Computed properties of Re2FeB2 (P4/mbm)

The starting structure is that of W2MnB2 (P4/mbm), with Mn replaced by Fe and W replaced by Re.

The geometry is from r2SCAN (VASP, 520 eV cutoff) under symmetry constraints. Single-point runs followed with LDA (VASP). Values from PBEsol (Quantum ESPRESSO) and the machine-learned potential SevenNet-0 follow a separate relaxation.

Computing times, on virtual CPUs of a shared Intel Xeon server
Method | k-points | One run
r2SCAN (VASP) | 6×6×9 | not given
r2SCAN (GPAW) | 6×6×9 | 3.2 min on 6 CPUs
PBEsol (Quantum ESPRESSO) | 6×6×9 | not given
LDA (VASP) | 6×6×9 | not given
r2SCAN+rVV10 (VASP) | 6×6×9 | not given
SevenNet-0 | n/a | under 1 s on 1 CPU
One run is the wall time to compute the 10-atom cell from scratch, at fixed geometry with those k-points, plus any analysis of its bands, orbitals and charges, which differs between methods.

The properties listed below are for a state with no moment on Fe. The density of states is a broadened average over interpolated bands, and can be 20% or more from the value at the Fermi level itself.

The crystal is tetragonal (P4/mbm). Its primitive cell in extended XYZ format, in Å:
10
Lattice="5.3747 0 0 0 5.3747 0 0 0 3.4362" pbc="T T T"
B 3.34 0.652 0
B 2.035 4.722 0
B 4.722 3.34 0
B 0.652 2.035 0
Fe 2.687 2.687 0
Fe 0 0 0
Re 3.638 4.424 1.718
Re 1.737 0.95 1.718
Re 0.95 3.638 1.718
Re 4.424 1.737 1.718

At 0 K, SevenNet-0 finds it unstable, with imaginary vibration in a supercell of 80 atoms (down to 212i cm⁻¹).

Method | Formation energy (eV/atom) | Volume per atom (Å³) | Bulk modulus (GPa) | Density of states at E_F (states/eV per atom)
r2SCAN | −0.136 | 9.93 | n/a | 0.63
PBEsol | −0.292 | 9.82 | n/a | 0.72
SevenNet-0 | −0.274 | 10.01 | 546 | n/a
LDA | n/a | n/a | n/a | 0.75

It has no band gap in r2SCAN, and the states at the Fermi level are mainly Fe d and Re d.